HgGeCO (P3m1)

HgGeCO was modelled from CdGeCO (P3m1; itself made from InN by substitution) by replacing Cd by Hg.

The DFT code relaxed the cell in PBEsol, with the DFT code's soft PAW datasets, plane waves to 420 eV, Gaussian smearing of 0.1 eV. A copy was also relaxed with the machine-learned potential MACE-MPA-0.

Computing times, on virtual CPUs of a shared Intel Xeon (Granite Rapids) server
Method | k-points | One run
PBEsol | 13×13×7 | 52 s on 1 CPU
r2SCAN | 13×13×7 | 2.9 min on 1 CPU
MACE-MPA-0 | n/a | under 1 s on 1 CPU
One run is the wall time to compute the 4-atom cell from scratch, at fixed geometry with those k-points, plus any analysis of its bands, orbitals and charges, which differs between methods.

A machine-learned potential finds that this structure, once disturbed, distorts and gains at least 253 meV per atom. The density of states is a broadened average over interpolated bands, and can be 20% or more from the value at the Fermi level itself. The formation energy's elemental references include diamond-cubic C. The Fermi velocity is from interpolated bands, which at times puts it 10 to 20% too low.

Property | Method and value
Formation energy (eV/atom) | PBEsol gives 0.548, MACE-MPA-0 gives 0.346
Volume per atom (Å³) | PBEsol gives 15.53, MACE-MPA-0 gives 16.21
Density of states at E_F (states/eV per atom) | PBEsol gives 0.55
Mean Fermi velocity (10⁵ m/s) | PBEsol gives 3.8

It has no band gap in PBEsol.

At 0 K, MACE-MPA-0 finds it unstable against strain. In PBEsol it is unstable against its elements.

The crystal is trigonal (P3m1). Its primitive cell in fractional coordinates:
a, b, c = 3.561, 3.561, 5.659 Å; α, β, γ = 90°, 90°, 120°
C 0.6667 0.3333 0.3611
O 0 0 0.9268
Ge 0.6667 0.3333 0.009
Hg 0 0 0.4632